Relaxed structures: In2GaAlS4

In In2GaAlS4, every S atom was replaced by O or Se. Each began in the structure of In2GaAlS4, and the atoms and the lattice relaxed within its symmetry.

In2GaAlS4 (I-4), unstable to distortion according to a learned potential, relaxed in PBEsol (VASP):
{"group": "I-4", "cell": {"a": 6.893, "c": 7.906}, "sites": [["Al", "2c", 0, 0.5, 0.25], ["Ga", "2b", 0, 0, 0.5], ["In", "2a", 0, 0, 0], ["In", "2d", 0, 0.5, 0.75], ["S", "8g", 0.1607, 0.7498, 0.3717]]}

In2GaAlS4 (I-4), unstable to distortion according to a learned potential, relaxed in r2SCAN (VASP):
{"group": "I-4", "cell": {"a": 6.903, "c": 8.302}, "sites": [["Al", "2c", 0, 0.5, 0.25], ["Ga", "2b", 0, 0, 0.5], ["In", "2a", 0, 0, 0], ["In", "2d", 0, 0.5, 0.75], ["S", "8g", 0.1529, 0.7488, 0.3727]]}

In2GaAlO4 (I-4), unstable to distortion according to a learned potential, relaxed in PBEsol (VASP):
{"group": "I-4", "cell": {"a": 5.504, "c": 7.984}, "sites": [["Al", "2c", 0, 0.5, 0.25], ["Ga", "2b", 0, 0, 0.5], ["In", "2a", 0, 0, 0], ["In", "2d", 0, 0.5, 0.75], ["O", "8g", 0.112, 0.7443, 0.3719]]}

In2GaAlO4 (I-4), unstable to distortion according to a learned potential, relaxed in r2SCAN (VASP):
{"group": "I-4", "cell": {"a": 5.514, "c": 8.075}, "sites": [["Al", "2c", 0, 0.5, 0.25], ["Ga", "2b", 0, 0, 0.5], ["In", "2a", 0, 0, 0], ["In", "2d", 0, 0.5, 0.75], ["O", "8g", 0.1055, 0.7436, 0.3717]]}

In2GaAlSe4 (I-4), relaxed in PBEsol (VASP):
{"group": "I-4", "cell": {"a": 7.223, "c": 8.069}, "sites": [["Al", "2c", 0, 0.5, 0.25], ["Ga", "2b", 0, 0, 0.5], ["In", "2a", 0, 0, 0], ["In", "2d", 0, 0.5, 0.75], ["Se", "8g", 0.172, 0.7494, 0.3722]]}

In2GaAlSe4 (I-4), relaxed in r2SCAN (VASP):
{"group": "I-4", "cell": {"a": 7.24, "c": 8.503}, "sites": [["Al", "2c", 0, 0.5, 0.25], ["Ga", "2b", 0, 0, 0.5], ["In", "2a", 0, 0, 0], ["In", "2d", 0, 0.5, 0.75], ["Se", "8g", 0.1635, 0.7488, 0.3729]]}

In2GaAlSe4 (I-4), held on the lattice of In2GaAlS4, relaxed in HSE06 (VASP):
{"group": "I-4", "cell": {"a": 6.905, "c": 8.413}, "sites": [["Al", "2c", 0, 0.5, 0.25], ["Ga", "2b", 0, 0, 0.5], ["In", "2a", 0, 0, 0], ["In", "2d", 0, 0.5, 0.75], ["Se", "8g", 0.1756, 0.7485, 0.3733]]}

In2GaAlSe4 (I-4), held on the lattice of In2GaAlS4, relaxed in PBEsol (VASP):
{"group": "I-4", "cell": {"a": 6.893, "c": 7.907}, "sites": [["Al", "2c", 0, 0.5, 0.25], ["Ga", "2b", 0, 0, 0.5], ["In", "2a", 0, 0, 0], ["In", "2d", 0, 0.5, 0.75], ["Se", "8g", 0.1868, 0.7477, 0.3743]]}

In2GaAlSe4 (I-4), held on the lattice of In2GaAlS4, relaxed in r2SCAN (VASP):
{"group": "I-4", "cell": {"a": 6.903, "c": 8.302}, "sites": [["Al", "2c", 0, 0.5, 0.25], ["Ga", "2b", 0, 0, 0.5], ["In", "2a", 0, 0, 0], ["In", "2d", 0, 0.5, 0.75], ["Se", "8g", 0.178, 0.7477, 0.3742]]}
